Crystal record: Au5In (P2/m)

The starting structure is a calculated one from the Alexandria database (agm002281401).

r2SCAN: meta-GGA DFT (our DFT code), gave the structure
PBEsol: plane-wave DFT (our DFT code), relaxed for itself
SevenNet-0: machine-learned potential, relaxed for itself

Computing times, on virtual CPUs of a shared AMD EPYC server
Method | k-points | One run
r2SCAN (our DFT code) | 10×10×7 | 88 s on 2 CPUs
r2SCAN (VASP) | 10×10×7 | not given
PBEsol (our DFT code) | 10×10×7 | 93 s on 1 CPU
r2SCAN+D3(BJ)+SOC (our DFT code) | 10×10×7 | 2.4 min on 6 CPUs
HSE06 (our DFT code) | 10×10×7 | 2 min on 12 CPUs
SevenNet-0 | n/a | under 1 s on 1 CPU
One run is the wall time to compute the 6-atom cell from scratch, at fixed geometry with those k-points, plus any analysis of its bands, orbitals and charges, which differs between methods.

The density of states is a broadened average over interpolated bands, and can be 20% or more from the value at the Fermi level itself.

Property | Method and value
Formation energy (eV/atom) | r2SCAN gives −0.090, PBEsol gives −0.089, SevenNet-0 gives −0.092
Volume per atom (Å³) | r2SCAN gives 18.09, PBEsol gives 17.60, SevenNet-0 gives 18.82
Bulk modulus (GPa) | PBEsol gives 152, SevenNet-0 gives 121
Density of states at E_F (states/eV per atom) | r2SCAN gives 0.28, PBEsol gives 0.30
Shear modulus (GPa) | PBEsol gives 24, SevenNet-0 gives 3
Debye temperature from elasticity (K) | PBEsol gives 152, SevenNet-0 gives 51
Highest phonon at Γ (cm⁻¹) | PBEsol gives 142, SevenNet-0 gives 107

It has no band gap in r2SCAN. It has none in HSE06 either.

At 0 K, PBEsol finds no imaginary vibration at the zone centre.

The crystal is monoclinic (P2/m). Its primitive cell in extended XYZ format, in Å:
6
Lattice="4.1558 0 -0.0296 0 4.1462 0 -1.9617 0 6.3141" pbc="T T T"
In 2.078 2.073 -0.015
Au 0 0 0
Au 0.075 0 4.17
Au 2.119 0 2.115
Au 0.039 2.073 2.074
Au 2.155 2.073 4.211